Relaxed structures: Ti2RhGa3

In Ti2RhGa3, one Ga atom in 18 (11-fold site) was replaced by Si, Ge or Pb. All runs used one cell of 36 atoms, in which the atoms and the lattice relaxed.

Ti2RhGa3 (P63/mmc), relaxed in r2SCAN:
{"group": "P6_3/mmc", "cell": {"a": 4.301, "c": 11.412}, "sites": [["Ga", "2d", "1/3", "2/3", 0.75], ["Ga", "4f", "1/3", "2/3", 0.0237], ["Rh", "2c", "1/3", "2/3", 0.25], ["Ti", "4e", 0, 0, 0.1292]]}

Ti2RhGa3 (P63/mmc), relaxed in PBEsol:
{"group": "P6_3/mmc", "cell": {"a": 4.282, "c": 11.32}, "sites": [["Ga", "2d", "1/3", "2/3", 0.75], ["Ga", "4f", "1/3", "2/3", 0.0233], ["Rh", "2c", "1/3", "2/3", 0.25], ["Ti", "4e", 0, 0, 0.1296]]}

Ti2RhGa3 (P63/mmc), relaxed in r2SCAN+SOC:
{"group": "P6_3/mmc", "cell": {"a": 4.301, "c": 11.41}, "sites": [["Ga", "2d", "1/3", "2/3", 0.75], ["Ga", "4f", "1/3", "2/3", 0.0237], ["Rh", "2c", "1/3", "2/3", 0.25], ["Ti", "4e", 0, 0, 0.1292]]}

Ti2RhGa3 (P63/mmc), relaxed in HSE06:
{"group": "P6_3/mmc", "cell": {"a": 4.309, "c": 11.339}, "sites": [["Ga", "2d", "1/3", "2/3", 0.75], ["Ga", "4f", "1/3", "2/3", 0.0242], ["Rh", "2c", "1/3", "2/3", 0.25], ["Ti", "4e", 0, 0, 0.1289]]}

Ti2RhGa3 (P63/mmc), relaxed in HISS:
{"group": "P6_3/mmc", "cell": {"a": 4.291, "c": 11.275}, "sites": [["Ga", "2c", "1/3", "2/3", 0.25], ["Ga", "4f", "1/3", "2/3", 0.5239], ["Rh", "2d", "1/3", "2/3", 0.75], ["Ti", "4e", 0, 0, 0.1288]]}

Si substituting for Ga (11-fold site) in Ti2RhGa3 (P63/mmc), 1 in 18, relaxed in r2SCAN:
{"group": "P31m", "cell": {"a": 7.452, "c": 11.354}, "sites": [["Ga", "1a", 0, 0, 0.2482], ["Ga", "1a", 0, 0, 0.5302], ["Ga", "2b", "1/3", "2/3", 0.2454], ["Ga", "2b", "1/3", "2/3", 0.5228], ["Ga", "2b", "1/3", "2/3", 0.9746], ["Ga", "3c", 0, 0.3311, 0.4773], ["Ga", "3c", 0, 0.3347, 0.7496], ["Ga", "3c", 0, 0.3402, 0.0233], ["Rh", "1a", 0, 0, 0.7631], ["Rh", "2b", "1/3", "2/3", 0.7496], ["Rh", "3c", 0, 0.3337, 0.2508], ["Si", "1a", 0, 0, 0.9812], ["Ti", "3c", 0, 0.6646, 0.3695], ["Ti", "3c", 0, 0.6655, 0.6291], ["Ti", "3c", 0, 0.6723, 0.873], ["Ti", "3c", 0, 0.6786, 0.1249]]}

Si substituting for Ga (11-fold site) in Ti2RhGa3 (P63/mmc), 1 in 18, relaxed in PBEsol:
{"group": "P31m", "cell": {"a": 7.421, "c": 11.256}, "sites": [["Ga", "1a", 0, 0, 0.249], ["Ga", "1a", 0, 0, 0.5288], ["Ga", "2b", "1/3", "2/3", 0.2462], ["Ga", "2b", "1/3", "2/3", 0.5221], ["Ga", "2b", "1/3", "2/3", 0.9756], ["Ga", "3c", 0, 0.3315, 0.4774], ["Ga", "3c", 0, 0.3345, 0.7502], ["Ga", "3c", 0, 0.3386, 0.0224], ["Rh", "1a", 0, 0, 0.7613], ["Rh", "2b", "1/3", "2/3", 0.7495], ["Rh", "3c", 0, 0.3335, 0.2501], ["Si", "1a", 0, 0, 0.9804], ["Ti", "3c", 0, 0.6651, 0.3696], ["Ti", "3c", 0, 0.6658, 0.6297], ["Ti", "3c", 0, 0.6714, 0.8728], ["Ti", "3c", 0, 0.6768, 0.1258]]}

Si substituting for Ga (11-fold site) in Ti2RhGa3 (P63/mmc), 1 in 18, relaxed in r2SCAN+SOC:
{"group": "P31m", "cell": {"a": 7.451, "c": 11.353}, "sites": [["Ga", "1a", 0, 0, 0.2483], ["Ga", "1a", 0, 0, 0.5301], ["Ga", "2b", "1/3", "2/3", 0.2454], ["Ga", "2b", "1/3", "2/3", 0.5229], ["Ga", "2b", "1/3", "2/3", 0.9746], ["Ga", "3c", 0, 0.3311, 0.4773], ["Ga", "3c", 0, 0.3347, 0.7497], ["Ga", "3c", 0, 0.3402, 0.0233], ["Rh", "1a", 0, 0, 0.763], ["Rh", "2b", "1/3", "2/3", 0.7496], ["Rh", "3c", 0, 0.3337, 0.2508], ["Si", "1a", 0, 0, 0.9812], ["Ti", "3c", 0, 0.6646, 0.3695], ["Ti", "3c", 0, 0.6657, 0.6291], ["Ti", "3c", 0, 0.6722, 0.873], ["Ti", "3c", 0, 0.6787, 0.1248]]}

Si substituting for Ga (11-fold site) in Ti2RhGa3 (P63/mmc), 1 in 18, relaxed in HSE06:
{"group": "P31m", "cell": {"a": 7.465, "c": 11.292}, "sites": [["Ga", "1a", 0, 0, 0.2497], ["Ga", "1a", 0, 0, 0.5342], ["Ga", "2b", "1/3", "2/3", 0.2454], ["Ga", "2b", "1/3", "2/3", 0.522], ["Ga", "2b", "1/3", "2/3", 0.9705], ["Ga", "3c", 0, 0.3293, 0.4771], ["Ga", "3c", 0, 0.3352, 0.7501], ["Ga", "3c", 0, 0.3455, 0.0244], ["Rh", "1a", 0, 0, 0.7656], ["Rh", "2b", "1/3", "2/3", 0.7476], ["Rh", "3c", 0, 0.3339, 0.2511], ["Si", "1a", 0, 0, 0.9834], ["Ti", "3c", 0, 0.6625, 0.3694], ["Ti", "3c", 0, 0.6641, 0.6294], ["Ti", "3c", 0, 0.676, 0.8734], ["Ti", "3c", 0, 0.6848, 0.1238]]}

Si substituting for Ga (11-fold site) in Ti2RhGa3 (P63/mmc), 1 in 18, relaxed in HISS:
{"group": "P31m", "cell": {"a": 7.434, "c": 11.249}, "sites": [["Ga", "1a", 0, 0, 0.2508], ["Ga", "1a", 0, 0, 0.5345], ["Ga", "2b", "1/3", "2/3", 0.2447], ["Ga", "2b", "1/3", "2/3", 0.5217], ["Ga", "2b", "1/3", "2/3", 0.9691], ["Ga", "3c", 0, 0.3286, 0.4781], ["Ga", "3c", 0, 0.3353, 0.7502], ["Ga", "3c", 0, 0.3506, 0.0246], ["Rh", "1a", 0, 0, 0.7659], ["Rh", "2b", "1/3", "2/3", 0.7466], ["Rh", "3c", 0, 0.3347, 0.2517], ["Si", "1a", 0, 0, 0.9835], ["Ti", "3c", 0, 0.6608, 0.3696], ["Ti", "3c", 0, 0.6642, 0.6305], ["Ti", "3c", 0, 0.6766, 0.8729], ["Ti", "3c", 0, 0.6909, 0.1226]]}

Ge substituting for Ga (11-fold site) in Ti2RhGa3 (P63/mmc), 1 in 18, relaxed in r2SCAN:
{"group": "P31m", "cell": {"a": 7.464, "c": 11.372}, "sites": [["Ga", "1a", 0, 0, 0.2526], ["Ga", "1a", 0, 0, 0.5277], ["Ga", "2b", "1/3", "2/3", 0.2476], ["Ga", "2b", "1/3", "2/3", 0.5222], ["Ga", "2b", "1/3", "2/3", 0.9733], ["Ga", "3c", 0, 0.3315, 0.4768], ["Ga", "3c", 0, 0.3344, 0.7498], ["Ga", "3c", 0, 0.3451, 0.0241], ["Ge", "1a", 0, 0, 0.9817], ["Rh", "1a", 0, 0, 0.7569], ["Rh", "2b", "1/3", "2/3", 0.7484], ["Rh", "3c", 0, 0.3337, 0.2499], ["Ti", "3c", 0, 0.6646, 0.3706], ["Ti", "3c", 0, 0.6655, 0.6291], ["Ti", "3c", 0, 0.6706, 0.8721], ["Ti", "3c", 0, 0.6783, 0.1269]]}

Ge substituting for Ga (11-fold site) in Ti2RhGa3 (P63/mmc), 1 in 18, relaxed in PBEsol:
{"group": "P31m", "cell": {"a": 7.432, "c": 11.274}, "sites": [["Ga", "1a", 0, 0, 0.2528], ["Ga", "1a", 0, 0, 0.5269], ["Ga", "2b", "1/3", "2/3", 0.2474], ["Ga", "2b", "1/3", "2/3", 0.5219], ["Ga", "2b", "1/3", "2/3", 0.9748], ["Ga", "3c", 0, 0.3318, 0.4771], ["Ga", "3c", 0, 0.3342, 0.75], ["Ga", "3c", 0, 0.3432, 0.0233], ["Ge", "1a", 0, 0, 0.9813], ["Rh", "1a", 0, 0, 0.7562], ["Rh", "2b", "1/3", "2/3", 0.7488], ["Rh", "3c", 0, 0.3334, 0.2496], ["Ti", "3c", 0, 0.6648, 0.3703], ["Ti", "3c", 0, 0.6656, 0.6294], ["Ti", "3c", 0, 0.6697, 0.8717], ["Ti", "3c", 0, 0.6765, 0.1274]]}

Ge substituting for Ga (11-fold site) in Ti2RhGa3 (P63/mmc), 1 in 18, relaxed in r2SCAN+SOC:
{"group": "P31m", "cell": {"a": 7.463, "c": 11.37}, "sites": [["Ga", "1a", 0, 0, 0.2528], ["Ga", "1a", 0, 0, 0.5276], ["Ga", "2b", "1/3", "2/3", 0.2476], ["Ga", "2b", "1/3", "2/3", 0.5223], ["Ga", "2b", "1/3", "2/3", 0.9734], ["Ga", "3c", 0, 0.3316, 0.4768], ["Ga", "3c", 0, 0.3345, 0.7499], ["Ga", "3c", 0, 0.3452, 0.0241], ["Ge", "1a", 0, 0, 0.9817], ["Rh", "1a", 0, 0, 0.7568], ["Rh", "2b", "1/3", "2/3", 0.7484], ["Rh", "3c", 0, 0.3337, 0.2498], ["Ti", "3c", 0, 0.6646, 0.3706], ["Ti", "3c", 0, 0.6658, 0.629], ["Ti", "3c", 0, 0.6705, 0.8722], ["Ti", "3c", 0, 0.6786, 0.1268]]}

Ge substituting for Ga (11-fold site) in Ti2RhGa3 (P63/mmc), 1 in 18, relaxed in HSE06:
{"group": "P31m", "cell": {"a": 7.476, "c": 11.311}, "sites": [["Ga", "1a", 0, 0, 0.2528], ["Ga", "1a", 0, 0, 0.5319], ["Ga", "2b", "1/3", "2/3", 0.2472], ["Ga", "2b", "1/3", "2/3", 0.5213], ["Ga", "2b", "1/3", "2/3", 0.9698], ["Ga", "3c", 0, 0.3297, 0.4767], ["Ga", "3c", 0, 0.3349, 0.7504], ["Ga", "3c", 0, 0.3496, 0.0249], ["Ge", "1a", 0, 0, 0.9842], ["Rh", "1a", 0, 0, 0.7597], ["Rh", "2b", "1/3", "2/3", 0.7464], ["Rh", "3c", 0, 0.3338, 0.2504], ["Ti", "3c", 0, 0.6624, 0.3702], ["Ti", "3c", 0, 0.664, 0.6296], ["Ti", "3c", 0, 0.6742, 0.8728], ["Ti", "3c", 0, 0.6838, 0.1257]]}

Ge substituting for Ga (11-fold site) in Ti2RhGa3 (P63/mmc), 1 in 18, relaxed in HISS:
{"group": "P31m", "cell": {"a": 7.446, "c": 11.267}, "sites": [["Ga", "1a", 0, 0, 0.2534], ["Ga", "1a", 0, 0, 0.5327], ["Ga", "2b", "1/3", "2/3", 0.2463], ["Ga", "2b", "1/3", "2/3", 0.5215], ["Ga", "2b", "1/3", "2/3", 0.9681], ["Ga", "3c", 0, 0.3288, 0.4776], ["Ga", "3c", 0, 0.335, 0.7503], ["Ga", "3c", 0, 0.3546, 0.0257], ["Ge", "1a", 0, 0, 0.9838], ["Rh", "1a", 0, 0, 0.7604], ["Rh", "2b", "1/3", "2/3", 0.7457], ["Rh", "3c", 0, 0.3346, 0.2513], ["Ti", "3c", 0, 0.6604, 0.37], ["Ti", "3c", 0, 0.6641, 0.6307], ["Ti", "3c", 0, 0.6748, 0.872], ["Ti", "3c", 0, 0.6899, 0.1245]]}

Pb substituting for Ga (11-fold site) in Ti2RhGa3 (P63/mmc), 1 in 18, relaxed in r2SCAN:
{"group": "P31m", "cell": {"a": 7.501, "c": 11.488}, "sites": [["Ga", "1a", 0, 0, 0.2599], ["Ga", "1a", 0, 0, 0.5178], ["Ga", "2b", "1/3", "2/3", 0.2542], ["Ga", "2b", "1/3", "2/3", 0.5236], ["Ga", "2b", "1/3", "2/3", 0.9726], ["Ga", "3c", 0, 0.3316, 0.7452], ["Ga", "3c", 0, 0.3345, 0.4764], ["Ga", "3c", 0, 0.3572, 0.03], ["Pb", "1a", 0, 0, 0.9771], ["Rh", "1a", 0, 0, 0.7402], ["Rh", "2b", "1/3", "2/3", 0.7482], ["Rh", "3c", 0, 0.3348, 0.2507], ["Ti", "3c", 0, 0.6545, 0.8666], ["Ti", "3c", 0, 0.6659, 0.3733], ["Ti", "3c", 0, 0.6681, 0.6262], ["Ti", "3c", 0, 0.6756, 0.1341]]}

Pb substituting for Ga (11-fold site) in Ti2RhGa3 (P63/mmc), 1 in 18, relaxed in PBEsol:
{"group": "P31m", "cell": {"a": 7.467, "c": 11.394}, "sites": [["Ga", "1a", 0, 0, 0.26], ["Ga", "1a", 0, 0, 0.5187], ["Ga", "2b", "1/3", "2/3", 0.2531], ["Ga", "2b", "1/3", "2/3", 0.5228], ["Ga", "2b", "1/3", "2/3", 0.973], ["Ga", "3c", 0, 0.3315, 0.746], ["Ga", "3c", 0, 0.3338, 0.4767], ["Ga", "3c", 0, 0.3565, 0.029], ["Pb", "1a", 0, 0, 0.9788], ["Rh", "1a", 0, 0, 0.7413], ["Rh", "2b", "1/3", "2/3", 0.7481], ["Rh", "3c", 0, 0.3343, 0.2507], ["Ti", "3c", 0, 0.6557, 0.8662], ["Ti", "3c", 0, 0.6651, 0.3729], ["Ti", "3c", 0, 0.6672, 0.6267], ["Ti", "3c", 0, 0.6744, 0.1343]]}

Pb substituting for Ga (11-fold site) in Ti2RhGa3 (P63/mmc), 1 in 18, relaxed in r2SCAN+SOC:
{"group": "P31m", "cell": {"a": 7.499, "c": 11.485}, "sites": [["Ga", "1a", 0, 0, 0.2602], ["Ga", "1a", 0, 0, 0.5179], ["Ga", "2b", "1/3", "2/3", 0.2541], ["Ga", "2b", "1/3", "2/3", 0.5235], ["Ga", "2b", "1/3", "2/3", 0.9725], ["Ga", "3c", 0, 0.3318, 0.7452], ["Ga", "3c", 0, 0.3344, 0.4765], ["Ga", "3c", 0, 0.3573, 0.03], ["Pb", "1a", 0, 0, 0.9772], ["Rh", "1a", 0, 0, 0.7404], ["Rh", "2b", "1/3", "2/3", 0.7482], ["Rh", "3c", 0, 0.3348, 0.2507], ["Ti", "3c", 0, 0.6551, 0.8668], ["Ti", "3c", 0, 0.6656, 0.3733], ["Ti", "3c", 0, 0.6681, 0.6263], ["Ti", "3c", 0, 0.6762, 0.1339]]}

Pb substituting for Ga (11-fold site) in Ti2RhGa3 (P63/mmc), 1 in 18, relaxed in HSE06:
{"group": "P31m", "cell": {"a": 7.515, "c": 11.416}, "sites": [["Ga", "1a", 0, 0, 0.2578], ["Ga", "1a", 0, 0, 0.5151], ["Ga", "2b", "1/3", "2/3", 0.2514], ["Ga", "2b", "1/3", "2/3", 0.5275], ["Ga", "2b", "1/3", "2/3", 0.974], ["Ga", "3c", 0, 0.3323, 0.7451], ["Ga", "3c", 0, 0.3365, 0.4762], ["Ga", "3c", 0, 0.358, 0.0312], ["Pb", "1a", 0, 0, 0.9753], ["Rh", "1a", 0, 0, 0.7388], ["Rh", "2b", "1/3", "2/3", 0.7508], ["Rh", "3c", 0, 0.3357, 0.252], ["Ti", "3c", 0, 0.6535, 0.8666], ["Ti", "3c", 0, 0.6662, 0.3719], ["Ti", "3c", 0, 0.6723, 0.6261], ["Ti", "3c", 0, 0.68, 0.1328]]}

Pb substituting for Ga (11-fold site) in Ti2RhGa3 (P63/mmc), 1 in 18, relaxed in HISS:
{"group": "P31m", "cell": {"a": 7.499, "c": 11.42}, "sites": [["Ga", "1a", 0, 0, 0.2587], ["Ga", "1a", 0, 0, 0.5108], ["Ga", "2b", "1/3", "2/3", 0.2498], ["Ga", "2b", "1/3", "2/3", 0.5334], ["Ga", "2b", "1/3", "2/3", 0.9742], ["Ga", "3c", 0, 0.3336, 0.7426], ["Ga", "3c", 0, 0.3401, 0.4758], ["Ga", "3c", 0, 0.3626, 0.0353], ["Pb", "1a", 0, 0, 0.9714], ["Rh", "1a", 0, 0, 0.7366], ["Rh", "2b", "1/3", "2/3", 0.754], ["Rh", "3c", 0, 0.3381, 0.2544], ["Ti", "3c", 0, 0.6509, 0.8618], ["Ti", "3c", 0, 0.6659, 0.3669], ["Ti", "3c", 0, 0.6791, 0.6282], ["Ti", "3c", 0, 0.6876, 0.1348]]}
